Relaxed structures: CoNiGa2

In CoNiGa2, a fraction x of the Ga atoms was replaced by Hg. Every composition used one cell of 8 atoms with 4 of these sites, and the atoms and the lattice relaxed.

Co2Ni2Ga3Hg (Fmmm), spin-polarized, relaxed in PBEsol:
{"group": "Fmmm", "cell": {"a": 5.938, "b": 8.201, "c": 8.276}, "sites": [["Co", "8d", 0.25, 0, 0.25], ["Ga", "4a", 0, 0, 0], ["Ga", "8c", 0, 0.25, 0.25], ["Hg", "4b", 0, 0, 0.5], ["Ni", "8e", 0.25, 0.25, 0]]}

CoNiGaHg (Pmmm), relaxed in r2SCAN:
{"group": "Pmmm", "cell": {"a": 3.341, "b": 3.968, "c": 4.059}, "sites": [["Co", "1a", 0, 0, 0], ["Ga", "1f", 0.5, 0.5, 0], ["Hg", "1d", 0.5, 0, 0.5], ["Ni", "1g", 0, 0.5, 0.5]]}

CoNiGaHg (Pmmm), relaxed in PBEsol:
{"group": "Pmmm", "cell": {"a": 3.336, "b": 3.946, "c": 4.036}, "sites": [["Co", "1a", 0, 0, 0], ["Ga", "1f", 0.5, 0.5, 0], ["Hg", "1d", 0.5, 0, 0.5], ["Ni", "1g", 0, 0.5, 0.5]]}

CoNiGaHg (Pmmm), relaxed in HSE06:
{"group": "Pmmm", "cell": {"a": 3.297, "b": 3.991, "c": 4.081}, "sites": [["Co", "1a", 0, 0, 0], ["Ga", "1f", 0.5, 0.5, 0], ["Hg", "1d", 0.5, 0, 0.5], ["Ni", "1g", 0, 0.5, 0.5]]}

Co2Ni2GaHg3 (Fmmm), spin-polarized, unstable to distortion according to a learned potential, relaxed in PBEsol:
{"group": "Fmmm", "cell": {"a": 6.264, "b": 8.421, "c": 8.514}, "sites": [["Co", "8e", 0.25, 0.25, 0], ["Ga", "4b", 0, 0, 0.5], ["Hg", "4a", 0, 0, 0], ["Hg", "8c", 0, 0.25, 0.25], ["Ni", "8d", 0.25, 0, 0.25]]}

CoNiHg2 (P4/mmm), spin-polarized, relaxed in r2SCAN:
{"group": "P4/mmm", "cell": {"a": 4.378, "c": 3.274}, "sites": [["Co", "1a", 0, 0, 0], ["Hg", "2e", 0, 0.5, 0.5], ["Ni", "1c", 0.5, 0.5, 0]]}

CoNiHg2 (P4/mmm), spin-polarized, relaxed in PBEsol:
{"group": "P4/mmm", "cell": {"a": 4.376, "c": 3.075}, "sites": [["Co", "1a", 0, 0, 0], ["Hg", "2e", 0, 0.5, 0.5], ["Ni", "1c", 0.5, 0.5, 0]]}

CoNiHg2 (P4/mmm), spin-polarized, relaxed in HSE06:
{"group": "P4/mmm", "cell": {"a": 4.387, "c": 3.332}, "sites": [["Co", "1a", 0, 0, 0], ["Hg", "2e", 0, 0.5, 0.5], ["Ni", "1c", 0.5, 0.5, 0]]}
